Relaxed structures: Cu2HgGeS4

In Cu2HgGeS4, one S atom in 16 was replaced by O or Bi. All runs used one cell of 32 atoms, in which the atoms and the lattice relaxed.

Cu2HgGeS4 (I-42m), relaxed in PBEsol+U+D3(BJ) (SIESTA):
{"group": "I-42m", "cell": {"a": 5.46, "c": 10.344}, "sites": [["Cu", "4d", 0, 0.5, 0.25], ["Ge", "2b", 0, 0, 0.5], ["Hg", "2a", 0, 0, 0], ["S", "8i", 0.2286, 0.2286, 0.636]]}

O substituting for S in Cu2HgGeS4 (I-42m), 1 in 16, relaxed in r2SCAN (VASP):
32
Lattice="5.4795 -5.4795 0.0149 -5.4809 -5.4809 0 -5.4945 0.0136 -10.3639" pbc="T T T"
Hg -5.503 -5.459 -10.255
Ge -8.2 -2.762 -10.329
S -3.985 -9.478 -8.915
S -1.483 -6.977 -8.915
S -7.084 -6.949 -8.893
S -4.013 -3.877 -8.893
Cu -5.499 -8.192 -7.809
Cu -2.77 -5.463 -7.809
Cu -8.363 -5.547 -7.604
Cu -5.415 -2.599 -7.604
S -4.259 -6.703 -6.596
S -1.209 -4.272 -6.631
S -6.733 -4.229 -6.594
O -4.379 -1.102 -6.41
Ge 0.089 -5.57 -5.317
Hg -2.788 -2.693 -5.32
Ge -5.501 -5.461 -5.205
Hg -2.774 -8.188 -5.134
S -1.166 -6.724 -3.831
S 1.243 -4.315 -3.831
S -4.228 -4.212 -3.83
S -1.269 -1.253 -3.83
Cu -2.715 -5.476 -2.659
Cu -0.005 -2.766 -2.659
Cu 0.026 -8.22 -2.562
Cu 2.739 -5.507 -2.562
S -3.963 -6.999 -1.471
S -1.503 -9.459 -1.389
S -1.486 -3.995 -1.405
S 1.507 -6.988 -1.319
Ge -2.751 -8.211 0.005
Hg -5.455 -5.507 -0.021

O substituting for S in Cu2HgGeS4 (I-42m), 1 in 16, relaxed in PBEsol (VASP):
32
Lattice="5.4383 -5.4383 0.0123 -5.4373 -5.4373 0 -5.4496 0.0123 -10.3122" pbc="T T T"
Ge -8.13 -2.744 -10.272
Hg -5.455 -5.419 -10.204
S -3.967 -9.416 -8.855
S -1.458 -6.907 -8.855
S -7.023 -6.877 -8.831
S -3.997 -3.851 -8.831
Cu -5.458 -8.119 -7.772
Cu -2.756 -5.416 -7.772
Cu -8.303 -5.493 -7.56
Cu -5.382 -2.572 -7.56
S -4.209 -6.666 -6.572
S -6.682 -4.193 -6.58
S -1.209 -4.228 -6.618
O -4.33 -1.108 -6.402
Ge 0.094 -5.531 -5.297
Hg -2.763 -2.674 -5.305
Ge -5.452 -5.422 -5.171
Hg -2.737 -8.137 -5.12
S -1.165 -6.681 -3.798
S 1.244 -4.272 -3.798
S -4.181 -4.165 -3.795
S -1.272 -1.256 -3.795
Cu -2.69 -5.433 -2.651
Cu -0.005 -2.747 -2.651
Cu 0.028 -8.154 -2.549
Cu 2.717 -5.465 -2.549
S -3.936 -6.939 -1.486
S -1.474 -9.4 -1.399
S -1.46 -3.977 -1.413
S 1.487 -6.924 -1.324
Hg -5.402 -5.472 -0.028
Ge 2.714 -2.714 0.004

O substituting for S in Cu2HgGeS4 (I-42m), 1 in 16, relaxed in PBEsol+U+D3(BJ) (SIESTA):
32
Lattice="5.4187 -5.4187 -0.0076 -5.4338 -5.4338 0 -5.4194 -0.0144 -10.1717" pbc="T T T"
Ge -8.063 -2.804 -10.128
Hg -5.373 -5.495 -10.001
S -3.982 -9.405 -8.75
S -1.462 -6.886 -8.75
S -7.071 -6.833 -8.716
S -4.034 -3.797 -8.716
Cu -5.473 -8.054 -7.716
Cu -2.814 -5.394 -7.716
Cu -8.382 -5.507 -7.372
Cu -5.361 -2.486 -7.372
S -1.171 -4.263 -6.604
S -6.625 -4.242 -6.568
S -4.162 -6.705 -6.471
O -4.271 -1.162 -6.233
Hg -2.703 -2.731 -5.333
Ge 0.092 -5.526 -5.201
Hg -2.658 -8.209 -5.118
Ge -5.421 -5.447 -5.108
S -1.201 -6.684 -3.762
S 1.25 -4.233 -3.762
S -4.166 -4.119 -3.788
S -1.315 -1.268 -3.788
Cu -2.697 -5.393 -2.636
Cu -0.041 -2.737 -2.636
Cu 0.013 -8.136 -2.517
Cu 2.702 -5.447 -2.517
S -3.943 -6.925 -1.506
S -1.457 -9.41 -1.373
S -1.41 -4.024 -1.368
S 1.484 -6.918 -1.303
Ge -2.729 -8.138 -0.022
Hg -5.361 -5.507 -0.01

Bi substituting for S in Cu2HgGeS4 (I-42m), 1 in 16, relaxed in r2SCAN (VASP):
32
Lattice="5.5636 -5.5636 -0.0096 -5.5225 -5.5225 0 -5.5337 0.0113 -10.6655" pbc="T T T"
Ge -2.738 -2.785 -10.658
Hg 0.002 -5.524 -10.628
S -3.938 -9.525 -9.252
S -6.904 -7.097 -9.284
S -1.52 -7.107 -9.252
S -3.948 -4.141 -9.284
Cu -7.899 -5.285 -8.257
Cu -5.76 -3.146 -8.257
Cu -5.489 -8.366 -7.929
Cu -2.679 -5.556 -7.929
Bi -4.236 -1.286 -7.157
S -4.283 -6.762 -6.749
S -1.24 -4.283 -6.678
S -6.802 -4.243 -6.617
Ge -5.497 -5.548 -5.257
Ge 0.021 -5.544 -5.265
Hg -2.817 -2.705 -5.313
Hg -2.826 -8.219 -5.202
S -1.268 -6.752 -3.809
S -4.283 -4.31 -3.824
S 1.229 -4.255 -3.809
S -1.213 -1.239 -3.824
Cu -0.002 -8.331 -2.707
Cu 2.809 -5.52 -2.707
Cu -2.784 -5.534 -2.597
Cu 0.011 -2.738 -2.597
S 1.541 -7.063 -1.542
S -1.487 -9.558 -1.418
S -1.55 -3.972 -1.435
S -4.001 -7.044 -1.343
Hg 0.012 -5.535 -0.168
Ge 2.743 -8.265 -0.064

Bi substituting for S in Cu2HgGeS4 (I-42m), 1 in 16, relaxed in PBEsol (VASP):
32
Lattice="5.4994 -5.4994 -0.0109 -5.4732 -5.4732 0 -5.4759 0.0026 -10.6468" pbc="T T T"
Hg -0.002 -5.471 -10.589
Ge -2.714 -2.76 -10.645
S -6.817 -7.041 -9.251
S -3.906 -4.129 -9.251
S -3.909 -9.452 -9.213
S -1.494 -7.037 -9.213
Cu -7.792 -5.241 -8.264
Cu -5.705 -3.154 -8.264
Cu -5.429 -8.304 -7.914
Cu -2.643 -5.518 -7.914
Bi -4.191 -1.282 -7.181
S -4.238 -6.709 -6.766
S -1.232 -4.241 -6.681
S -6.754 -4.192 -6.613
Ge -5.447 -5.499 -5.255
Hg -2.777 -2.696 -5.301
Hg -2.807 -8.139 -5.213
Ge 0.03 -5.503 -5.237
S -1.287 -6.693 -3.789
S -4.238 -4.245 -3.813
S 1.22 -4.187 -3.789
S -1.228 -1.235 -3.813
Cu -0.02 -8.24 -2.695
Cu 2.767 -5.453 -2.695
Cu -2.773 -5.469 -2.587
Cu -0.005 -2.7 -2.587
S 1.488 -6.961 -1.56
S -1.467 -9.479 -1.428
S -3.988 -6.958 -1.359
S -1.538 -3.935 -1.447
Ge 2.689 -8.162 -0.066
Hg -0.013 -5.461 -0.144

Bi substituting for S in Cu2HgGeS4 (I-42m), 1 in 16, relaxed in PBEsol+U+D3(BJ) (SIESTA):
32
Lattice="5.5307 -5.5307 0.0339 -5.4351 -5.4351 0 -5.5152 0.0801 -10.4457" pbc="T T T"
Hg -0.047 -5.388 -10.349
S -6.733 -7.022 -9.056
S -3.848 -4.137 -9.056
S -3.862 -9.445 -8.969
S -1.425 -7.008 -8.969
Cu -7.643 -5.141 -8.193
Cu -5.729 -3.227 -8.193
Cu -5.38 -8.313 -7.693
Cu -2.557 -5.49 -7.693
Bi -4.155 -1.28 -7.145
S -4.263 -6.608 -6.653
S -6.82 -4.05 -6.413
S -1.321 -4.114 -6.413
Ge 0.034 -5.469 -5.233
Ge -5.476 -5.394 -5.159
Hg -2.894 -2.541 -5.085
Hg -2.911 -7.959 -5.032
S -1.197 -6.7 -3.726
S -4.186 -4.242 -3.709
S 1.265 -4.238 -3.726
S -1.193 -1.249 -3.709
Cu 0.065 -8.232 -2.626
Cu 2.797 -5.5 -2.626
Cu -2.7 -5.507 -2.538
Cu 0.072 -2.735 -2.538
S -1.398 -9.473 -1.388
S 1.446 -6.881 -1.427
S -1.581 -3.854 -1.441
S -3.948 -6.922 -1.279
Hg -0.107 -5.328 -0.102
Ge 2.679 -8.114 0.009
Ge 2.786 -2.786 0.016
